Relaxed structures: Xe

The crystal structure of Xe was changed from bcc to hcp, Cmce or fcc. The composition was held, and the atoms and the lattice relaxed within each structure's symmetry.

Xe (Im-3m), unstable to distortion according to a learned potential, relaxed in vdW-DF3-opt2 (Quantum ESPRESSO):
{"group": "Im-3m", "cell": {"a": 4.88}, "sites": [["Xe", "2a", 0, 0, 0]]}

Xe (P63/mmc), relaxed in vdW-DF3-opt2 (Quantum ESPRESSO):
{"group": "P6_3/mmc", "cell": {"a": 4.317, "c": 7.049}, "sites": [["Xe", "2c", "1/3", "2/3", 0.25]]}

Xe (Fmmm), unstable to distortion according to a learned potential, relaxed in rVV10 (VASP):
{"group": "Fmmm", "cell": {"a": 4.29, "b": 7.219, "c": 15.437}, "sites": [["Xe", "8i", 0, 0, 0.1332]]}

Xe (Fmmm), unstable to distortion according to a learned potential, relaxed in vdW-DF3-opt2 (Quantum ESPRESSO):
{"group": "Fmmm", "cell": {"a": 4.361, "b": 7.337, "c": 15.674}, "sites": [["Xe", "8i", 0, 0, 0.1332]]}

Xe (Fm-3m), relaxed in vdW-DF3-opt2 (Quantum ESPRESSO):
{"group": "Fm-3m", "cell": {"a": 6.105}, "sites": [["Xe", "4a", 0, 0, 0]]}
